Relaxed structures: Sb4Te5Se

The amount of P in Sb4Te5Se was varied, by putting it in place of one Te atom (site 5 of 5) in cells of 20 and 10 atoms. In each cell the atoms and the lattice relaxed.

P substituting for Te (site 5 of 5) in Sb4Te5Se (Pm), 10% P, relaxed in PBE+D3(BJ) (Quantum ESPRESSO):
20
Lattice="-4.2154 7.206 -0.0341 8.3661 -0.0373 0.0002 0.0212 -4.7473 -9.7607" pbc="T T T"
P 6.307 -1.213 -9.714
Te -0.009 2.434 -9.704
Sb -0.203 -2.236 -8.085
Sb 4.214 -2.312 -7.809
Sb 2.112 1.211 -7.754
Sb -2.128 1.266 -7.797
Se -2.058 3.64 -6.426
Se 4.19 0.03 -6.24
Te -0.009 -0.006 -6.065
Te 2.118 3.676 -6.073
Te 4.297 2.327 -3.751
Te 2.182 -1.312 -3.738
Te -0.05 2.4 -3.684
Te 6.219 -1.213 -3.5
Sb 2.103 1.174 -2.1
Sb 4.171 4.756 -2.035
Sb 6.267 1.371 -1.692
Sb -0.178 4.706 -1.741
Te 2.126 3.553 -0.028
Te -4.167 7.168 -0.046

P substituting for Te (site 5 of 5) in Sb4Te5Se (Pm), 20% P, relaxed in PBE+D3(BJ) (Quantum ESPRESSO):
10
Lattice="-2.0543 -3.5587 0.0003 -6.4701 3.736 0.0238 2.1839 -1.26 -9.2726" pbc="T T T"
P -1.987 -1.224 -9.193
Sb -0.168 -2.275 -7.576
Sb -2.151 1.243 -7.43
Se -4.133 0.015 -5.987
Te -0.014 0.009 -5.646
Te -4.149 2.396 -3.59
Te -2.075 -1.174 -3.411
Sb -6.372 1.307 -1.919
Sb -2.324 1.342 -1.491
Te -6.428 3.712 0.012
